Relaxed structures: Ta3Nb4N7

The amount of Bi in Ta3Nb4N7 was varied, by putting it in place of one Nb atom (site 1 of 2) in cells of 28 and 14 atoms. In each cell the atoms and the lattice relaxed.

Bi substituting for Nb (site 1 of 2) in Ta3Nb4N7 (I4/mmm), 12.5% Bi, relaxed in r2SCAN:
28
Lattice="-3.0393 3.0393 0 -3.0389 -3.0389 0 1.5195 1.5195 17.4947" pbc="T T T"
N -3.039 0 1.599
N 0 0 1.599
Nb -1.519 -1.519 2.35
Bi -1.52 1.52 3.076
Ta -3.039 0 5.359
Ta 0 0 5.364
N -1.519 -1.519 5.822
N -1.52 1.52 5.778
N -3.039 0 7.626
N 0 0 7.638
Nb -1.519 -1.519 8
Nb -1.52 1.52 8
Nb -3.039 0 9.976
Nb 0 0 9.969
N -1.519 -1.519 10.369
N -1.52 1.52 10.363
N -3.039 0 12.268
N 0 0 12.311
Ta -1.519 -1.519 12.604
Ta -1.52 1.52 12.61
Nb -3.039 0 14.579
Nb 0 0 14.616
N -1.519 -1.519 14.872
N -1.52 1.52 14.873
N -3.039 0 16.845
N 0 0 17.061
Ta -1.519 -1.519 17.195
Ta -1.52 1.52 17.194

Bi substituting for Nb (site 1 of 2) in Ta3Nb4N7 (I4/mmm), 12.5% Bi, relaxed in PBEsol:
28
Lattice="-3.0342 3.0342 0 -3.0372 -3.0372 0 1.5186 1.5186 17.1456" pbc="T T T"
N -3.036 -0.001 1.595
N 0 0 1.596
Nb -1.519 -1.519 2.242
Bi -1.517 1.517 2.954
Ta -3.036 -0.001 5.238
Ta 0 0 5.244
N -1.517 1.517 5.625
N -1.519 -1.519 5.674
N -3.036 -0.001 7.481
N 0 0 7.502
Nb -1.519 -1.519 7.829
Nb -1.517 1.517 7.823
Nb -3.036 -0.001 9.783
Nb 0 0 9.802
N -1.519 -1.519 10.139
N -1.517 1.517 10.133
N -3.036 -0.001 12.032
N 0 0 12.134
Ta -1.519 -1.519 12.348
Ta -1.517 1.517 12.347
Nb -3.036 -0.001 14.292
N -1.519 -1.519 14.539
Nb 0 0 14.493
N -1.517 1.517 14.532
N -3.036 -0.001 16.525
Ta -1.519 -1.519 16.799
N 0 0 16.838
Ta -1.517 1.517 16.787

Bi substituting for Nb (site 1 of 2) in Ta3Nb4N7 (I4/mmm), 12.5% Bi, relaxed in HSE06:
28
Lattice="-3.0292 3.0292 0 -3.0303 -3.0303 0 1.5151 1.5151 17.327" pbc="T T T"
N -3.03 -0.001 1.594
N 0 0 1.592
Nb -1.515 -1.515 2.344
Bi -1.515 1.515 3.005
Ta -3.03 -0.001 5.298
Ta 0 0 5.306
N -1.515 1.515 5.701
N -1.515 -1.515 5.773
N -3.03 -0.001 7.578
N 0 0 7.592
Nb -1.515 -1.515 7.927
Nb -1.515 1.515 7.922
Nb -3.03 -0.001 9.879
Nb 0 0 9.875
N -1.515 -1.515 10.245
N -1.515 1.515 10.235
N -3.03 -0.001 12.159
N 0 0 12.212
Ta -1.515 -1.515 12.48
Ta -1.515 1.515 12.484
Nb -3.03 -0.001 14.44
Nb 0 0 14.503
N -1.515 -1.515 14.713
N -1.515 1.515 14.717
N -3.03 -0.001 16.683
N 0 0 16.925
Ta -1.515 -1.515 17.025
Ta -1.515 1.515 17.024

Bi substituting for Nb (site 1 of 2) in Ta3Nb4N7 (I4/mmm), 25% Bi, relaxed in r2SCAN:
14
Lattice="0 -3.0734 0 -3.0621 0 -0.0062 1.4964 -1.5367 -18.0683" pbc="T T T"
N 1.368 -1.529 -16.685
Bi 0.883 -3.066 -14.994
Ta -1.601 -1.529 -12.098
N -0.077 -3.066 -11.988
N -1.617 -1.529 -9.973
Nb -0.086 -3.066 -9.671
Nb -1.625 -1.529 -7.708
N -0.094 -3.066 -7.38
N -1.629 -1.529 -5.425
Ta -0.099 -3.066 -5.107
Nb -1.633 -1.529 -3.098
N -0.102 -3.066 -2.882
N -1.638 -1.529 -0.83
Ta -0.11 -3.066 -0.428

Bi substituting for Nb (site 1 of 2) in Ta3Nb4N7 (I4/mmm), 25% Bi, relaxed in PBEsol:
14
Lattice="0 -3.0632 0 -3.0553 0 -0.0094 1.4735 -1.5316 -17.7721" pbc="T T T"
N 1.333 -1.524 -16.367
Bi 0.684 -3.055 -14.752
Ta -1.576 -1.524 -11.901
N -0.059 -3.055 -11.828
N -1.601 -1.524 -9.789
Nb -0.076 -3.055 -9.565
Nb -1.612 -1.524 -7.579
N -0.085 -3.055 -7.286
N -1.618 -1.524 -5.322
Ta -0.092 -3.055 -5.038
Nb -1.623 -1.524 -3.032
N -0.095 -3.055 -2.835
N -1.63 -1.524 -0.789
Ta -0.106 -3.055 -0.426

Bi substituting for Nb (site 1 of 2) in Ta3Nb4N7 (I4/mmm), 25% Bi, relaxed in HSE06:
14
Lattice="0 -3.0638 0 -3.0544 0 -0.0224 1.3964 -1.5319 -17.8526" pbc="T T T"
N 1.206 -1.524 -16.455
Bi 0.656 -3.056 -14.827
Ta -1.569 -1.524 -11.966
N -0.058 -3.056 -11.864
N -1.615 -1.524 -9.861
Nb -0.092 -3.056 -9.585
Nb -1.632 -1.524 -7.637
N -0.107 -3.056 -7.316
N -1.648 -1.524 -5.362
Ta -0.123 -3.056 -5.053
Nb -1.663 -1.524 -3.067
N -0.137 -3.056 -2.847
N -1.679 -1.524 -0.808
Ta -0.154 -3.056 -0.418
